Relaxed structures: MgSiPAs

Films of MgSiPAs with (010) faces were cut to different thicknesses. Each has the bulk's composition, and bare surfaces. Indices refer to the conventional cell of the ordered crystal (Cc). On the tetragonal axes of the simpler crystal in which P and As aren't told apart, (010) is of the type {110}. The in-plane lattice was held at the bulk's, and all atoms relaxed.

MgSiPAs (Cc), relaxed in HSE06:
{"group": "Cc", "cell": {"a": 8.23, "b": 8.232, "c": 6.59, "beta": 127.78}, "sites": [["As", "4a", 0.3472, 0.3568, 0.7505], ["Mg", "4a", 0.4998, 0.368, 0.5001], ["P", "4a", 0.3868, 0.103, 0.2498], ["Si", "4a", 0.4874, 0.1197, 0.0003]]}

MgSiPAs (Cc), relaxed in PBEsol:
{"group": "Cc", "cell": {"a": 8.251, "b": 8.253, "c": 6.556, "beta": 128.12}, "sites": [["As", "4a", 0.3475, 0.3572, 0.7507], ["Mg", "4a", 0.4998, 0.3676, 0.5], ["P", "4a", 0.3865, 0.1029, 0.2497], ["Si", "4a", 0.4874, 0.1198, 0.0003]]}

The (010) surface of MgSiPAs (Cc), 4.1 Å film, relaxed in HSE06:
8
Lattice="6.6864 -0.0403 0 -1.4871 6.4199 0 0 0 15.3565" pbc="T T F"
As 3.911 2.508 6.069
P -0.298 5.292 6.914
Si 5.718 3.134 7.227
Mg 3.259 0.398 7.415
Mg 2.515 3.608 7.942
Si 4.975 6.344 8.129
P 0.446 2.082 8.443
As 3.168 5.718 9.288

The (010) surface of MgSiPAs (Cc), 4.1 Å film, relaxed in PBEsol:
8
Lattice="6.6533 0 0 -1.4412 6.3957 0 0 0 15.3565" pbc="T T F"
As 3.923 2.499 6.07
P -0.178 5.19 6.932
Si 5.731 3.098 7.245
Mg 3.121 0.595 7.63
Mg 2.401 3.793 7.726
Si 5.01 6.296 8.111
P 0.543 1.992 8.424
As 3.202 5.696 9.286

The (010) surface of MgSiPAs (Cc), 4.1 Å film, relaxed in r2SCAN:
8
Lattice="6.6881 -0.0441 0 -1.4911 6.425 0 0 0 15.3565" pbc="T T F"
As 3.916 2.5 6.081
P -0.271 5.267 6.934
Si 5.729 3.111 7.227
Mg 3.214 0.454 7.49
Mg 2.468 3.667 7.867
Si 4.983 6.324 8.129
P 0.475 2.055 8.423
As 3.17 5.712 9.275

The (010) surface of MgSiPAs (Cc), 8.3 Å film, relaxed in HSE06:
16
Lattice="6.6864 -0.0403 0 -1.4871 6.4199 0 0 0 19.4829" pbc="T T F"
As 3.775 2.61 6.203
P -0.62 5.508 6.701
Mg 3.216 0.145 6.923
Si 5.664 3.309 7.156
P 0.38 2.277 8.51
Si 0.138 0.017 8.6
Mg 2.838 3.126 8.661
As 3.104 5.712 8.926
As -0.239 5.732 10.557
Mg -0.505 3.146 10.822
Si 3.481 -0.003 10.883
P 3.723 2.257 10.973
Si 2.32 3.329 12.327
Mg 6.559 0.125 12.56
P 2.723 5.488 12.782
As 0.431 2.63 13.28

The (010) surface of MgSiPAs (Cc), 8.3 Å film, relaxed in PBEsol:
16
Lattice="6.6533 0 0 -1.4412 6.3957 0 0 0 19.4829" pbc="T T F"
As 3.742 2.639 6.205
P -0.598 5.495 6.661
Mg 3.186 0.169 6.949
Si 5.645 3.345 7.151
P 0.409 2.272 8.495
Si 0.151 0.014 8.58
Mg 2.866 3.121 8.679
As 3.14 5.706 8.942
As -0.186 5.706 10.541
Mg -0.461 3.121 10.804
Si 3.477 0.014 10.903
P 3.736 2.272 10.988
Si 2.318 3.345 12.332
Mg 6.513 0.169 12.534
P 2.729 5.495 12.822
As 0.415 2.639 13.278

The (010) surface of MgSiPAs (Cc), 8.3 Å film, relaxed in r2SCAN:
16
Lattice="6.6881 -0.0441 0 -1.4911 6.425 0 0 0 19.4829" pbc="T T F"
As 3.767 2.604 6.211
P -0.618 5.512 6.703
Mg 3.224 0.138 6.917
Si 5.663 3.309 7.146
P 0.377 2.283 8.507
Si 0.14 0.018 8.601
Mg 2.835 3.131 8.659
As 3.101 5.714 8.921
As -0.243 5.736 10.562
Mg -0.51 3.153 10.823
Si 3.484 -0.004 10.882
P 3.721 2.261 10.975
Si 2.318 3.331 12.337
Mg 6.568 0.116 12.566
P 2.726 5.49 12.78
As 0.423 2.626 13.272

The (010) surface of MgSiPAs (Cc), 12.4 Å film, relaxed in HSE06:
24
Lattice="6.6864 -0.0403 0 -1.4871 6.4199 0 0 0 23.6094" pbc="T T F"
As 3.713 2.626 6.189
P -0.638 5.519 6.757
Mg 3.202 0.162 6.944
Si 5.604 3.315 7.142
P 0.336 2.288 8.468
Mg 2.755 3.155 8.638
Si 0.126 0.034 8.657
As 3.098 5.72 8.95
As -0.256 5.764 10.634
Mg -0.64 3.173 10.703
Si 3.473 0.037 10.88
P 3.626 2.285 10.89
Si 2.73 3.247 12.73
P 2.882 5.495 12.719
Mg -1.384 6.383 12.907
As 0.488 2.554 12.975
As 3.841 2.51 14.659
Si -0.618 3.244 14.952
Mg 2.011 6.365 14.971
P -0.407 5.498 15.141
Si 6.348 0.105 16.468
Mg 2.459 3.372 16.665
P 0.105 2.31 16.852
As 2.969 5.836 17.42

The (010) surface of MgSiPAs (Cc), 12.4 Å film, relaxed in PBEsol:
24
Lattice="6.6533 0 0 -1.4412 6.3957 0 0 0 23.6094" pbc="T T F"
As 3.678 2.656 6.176
P -0.618 5.507 6.727
Mg 3.173 0.189 6.959
Si 5.579 3.348 7.133
P 0.358 2.283 8.45
Si 0.136 0.031 8.647
Mg 2.77 3.157 8.633
As 3.13 5.716 8.956
As -0.212 5.744 10.633
Mg -0.605 3.152 10.69
Si 3.465 0.057 10.886
P 3.632 2.302 10.88
Si 2.744 3.255 12.724
P 2.912 5.5 12.729
Mg -1.325 6.35 12.92
As 0.508 2.546 12.977
As 3.85 2.518 14.654
Si -0.585 3.229 14.963
Mg 2.049 6.355 14.977
P -0.363 5.48 15.16
Si 6.299 0.151 16.477
Mg 2.452 3.387 16.65
P 0.103 2.31 16.883
As 2.957 5.854 17.433

The (010) surface of MgSiPAs (Cc), 12.4 Å film, relaxed in r2SCAN:
24
Lattice="6.6881 -0.0441 0 -1.4911 6.425 0 0 0 23.6094" pbc="T T F"
As 3.705 2.621 6.198
P -0.637 5.521 6.759
Mg 3.207 0.156 6.94
Si 5.603 3.313 7.133
P 0.334 2.291 8.465
Mg 2.751 3.16 8.637
Si 0.127 0.033 8.658
As 3.094 5.722 8.947
As -0.26 5.767 10.639
Mg -0.639 3.178 10.702
Si 3.475 0.036 10.879
P 3.627 2.288 10.889
Si 2.729 3.249 12.731
P 2.881 5.5 12.721
Mg -1.385 6.39 12.907
As 0.486 2.554 12.971
As 3.839 2.51 14.662
Si -0.619 3.246 14.951
Mg 2.006 6.373 14.973
P -0.411 5.504 15.145
Si 6.348 0.1 16.476
Mg 2.461 3.368 16.669
P 0.109 2.309 16.85
As 2.959 5.833 17.412

The (010) surface of MgSiPAs (Cc), 16.5 Å film, relaxed in HSE06:
32
Lattice="6.6864 -0.0403 0 -1.4871 6.4199 0 0 0 27.7359" pbc="T T F"
As 3.693 2.641 6.205
P -0.665 5.53 6.748
Mg 3.172 0.173 6.931
Si 5.589 3.327 7.149
P 0.32 2.298 8.48
Si 0.099 0.042 8.649
Mg 2.747 3.156 8.67
As 3.068 5.73 8.93
As -0.29 5.776 10.627
Mg -0.638 3.177 10.729
Si 3.442 0.038 10.859
P 3.627 2.285 10.931
P 2.856 5.496 12.683
Si 2.742 3.251 12.78
Mg -1.449 6.4 12.883
As 0.505 2.551 13.005
As 3.848 2.531 14.731
Mg 1.894 6.38 14.853
Si -0.602 3.271 14.956
P -0.487 5.516 15.053
P 0.284 2.306 16.805
Si 0.098 0.058 16.877
Mg 2.705 3.157 17.007
As 3.053 5.756 17.109
As -0.276 5.75 18.806
Si 3.442 0.022 19.087
Mg -0.596 3.176 19.066
P 3.663 2.277 19.256
Si 2.245 3.347 20.587
Mg 6.515 0.152 20.804
P 2.678 5.51 20.988
As 0.349 2.661 21.53

The (010) surface of MgSiPAs (Cc), 16.5 Å film, relaxed in PBEsol:
32
Lattice="6.6533 0 0 -1.4412 6.3957 0 0 0 27.7359" pbc="T T F"
As 3.653 2.674 6.191
P -0.647 5.519 6.707
Mg 3.137 0.202 6.941
Si 5.563 3.362 7.133
P 0.34 2.293 8.455
Si 0.106 0.04 8.627
Mg 2.763 3.157 8.667
As 3.095 5.727 8.928
As -0.25 5.756 10.613
Mg -0.601 3.157 10.71
Si 3.43 0.058 10.859
P 3.636 2.301 10.926
P 2.879 5.5 12.69
Si 2.757 3.258 12.78
Mg -1.402 6.374 12.874
As 0.527 2.542 12.999
As 3.853 2.542 14.737
Mg 1.925 6.374 14.862
Si -0.569 3.258 14.956
P -0.448 5.5 15.046
P 0.309 2.301 16.81
Si 0.103 0.058 16.877
Mg 2.726 3.157 17.026
As 3.077 5.756 17.123
As -0.231 5.727 18.808
Si 3.432 0.04 19.109
Mg -0.563 3.157 19.068
P 3.667 2.293 19.281
Si 2.236 3.362 20.603
Mg 6.464 0.202 20.795
P 2.68 5.519 21.029
As 0.326 2.674 21.545

The (010) surface of MgSiPAs (Cc), 16.5 Å film, relaxed in r2SCAN:
32
Lattice="6.6881 -0.0441 0 -1.4911 6.425 0 0 0 27.7359" pbc="T T F"
As 3.685 2.634 6.215
P -0.664 5.533 6.75
Mg 3.178 0.165 6.927
Si 5.588 3.325 7.14
P 0.317 2.301 8.477
Si 0.1 0.042 8.65
Mg 2.744 3.16 8.669
As 3.064 5.732 8.928
As -0.294 5.778 10.631
Mg -0.639 3.183 10.729
Si 3.443 0.036 10.858
P 3.627 2.287 10.93
P 2.857 5.499 12.684
Si 2.74 3.252 12.782
Mg -1.45 6.409 12.883
As 0.501 2.552 13.002
As 3.845 2.53 14.734
Mg 1.894 6.387 14.853
Si -0.604 3.274 14.954
P -0.488 5.521 15.052
P 0.283 2.309 16.806
Si 0.099 0.058 16.878
Mg 2.705 3.161 17.007
As 3.05 5.756 17.105
As -0.28 5.754 18.808
Si 3.444 0.02 19.086
Mg -0.6 3.182 19.067
P 3.661 2.279 19.258
Si 2.244 3.347 20.596
Mg 6.522 0.143 20.809
P 2.68 5.511 20.986
As 0.341 2.656 21.521
